Ba5Fe2SbO10 (I4/mmm)

The starting structure is that of Sr5Ni2BiO10 (I4/mmm), with Ni replaced by Fe, Sr replaced by Ba, and Bi replaced by Sb.

Method
VASP relaxed the atoms and the lattice in PBE+U, with PBE PAW potentials (O, Fe_pv, Sb, Ba_sv_GW), a 520 eV cutoff, Gaussian smearing of 0.05 eV, U = 5.3 eV on Fe d and 4×4×4 k-points along the computed cell's own vectors. r2SCAN was run once at that geometry, with no U, from the same starting spins. The spins are collinear and spin–orbit coupling is left out, so no moment has an orbital part. An atom's moment is the part within a sphere round it, so the atoms' moments needn't add up to the cell's. In a test, such moments on V to Ni lay typically 0.2 to 0.4 μB from measured ordered moments. In a test, a search of spin orders like the one below ended with antiparallel spins for three in four known antiferromagnets, and with parallel ones for seven in eight ferromagnets.

Computing times, on virtual CPUs of a shared Intel Xeon server
Method | k-points | Work | Runs | Total CPU time
PBE+U (VASP) | 4×4×4 | 1 cell of 18 atoms, relaxed | 8 | 3.7 h
r2SCAN (VASP) | 4×4×4 | 1 cell of 18 atoms, fixed geometry | 1 | 72 min
A total includes any relaxation, mostly from another method's geometry, and further runs for band edges, spin states, other properties or references, whose cells and meshes can differ.

A machine-learned potential finds that the relaxed structure, once disturbed, distorts and gains about 134 meV per atom or more. In a metal, r2SCAN tends to overstate moments. The PBE+U formation energy is against the pure elements, each relaxed by the same method but with no U on Fe. It includes the fitted corrections of Wang et al. (2021) that the Materials Project uses: −0.687 eV for each O and −2.256 eV for each Fe. In a test on known compounds, such values lay typically 0.05 eV per atom from measured enthalpies, and over 0.18 in one case of ten. It doesn't show whether the crystal is stable against other compounds.

Results
Property | Method and value
Net spin moment of the 18-atom cell | PBE+U gives 0.00 μB, r2SCAN gives 0.00 μB
Formation energy | PBE+U gives −2.427 eV/atom
Volume | PBE+U gives 16.79 Å³ per atom

In PBE+U the state given has antiparallel spins that cancel, and no gap or one of under 0.1 eV. Its spins started with sizes of 5 μB on Fe. The crystal was first relaxed from a start with parallel spins, and one other pattern of signs was then tried at that geometry. That lay 74 meV per atom of Fe below the first state, so it was relaxed in its turn and is the one given. The first had parallel spins, with a net moment of 9.63 μB for this cell. An order that wasn't tried may lie lower. The relaxation kept the symmetry of the atoms and their starting spins. Any distortions of under 0.02 Å were then averaged out.

Structure
The crystal is tetragonal (I4/mmm). Its 18-atom cell in extended XYZ format, in Å:
18
Lattice="0 -5.5636 0 -5.5636 0 0 2.7818 -2.7818 -9.7618" pbc="T T T"
O 1.391 -4.173 -4.881
O -1.391 -1.391 -4.881
O -1.391 -4.173 -4.881
O 1.391 -1.391 -4.881
O 0 -5.564 -2.64
O -2.782 -2.782 -7.122
O -2.782 -2.782 -2.013
O 0 -5.564 -7.749
O -2.782 0 0
O 0 -2.782 0
Fe -2.782 -2.782 -5.169
Fe 0 -5.564 -4.593
Sb -2.782 -2.782 0
Ba 0 0 0
Ba 0 -2.782 -2.892
Ba -2.782 -5.564 -2.892
Ba -2.782 -5.564 -6.87
Ba 0 -2.782 -6.87

Spin moments in μB, in the same order of atoms:
PBE+U: 0.00 0.00 0.00 0.00 −0.15 0.15 0.00 0.00 0.00 0.00 4.13 −4.13 0.00 0.00 0.00 0.00 0.00 0.00
r2SCAN: 0.00 0.00 0.00 0.00 −0.20 0.20 0.00 0.00 0.00 0.00 3.83 −3.83 0.00 0.00 0.00 0.00 0.00 0.00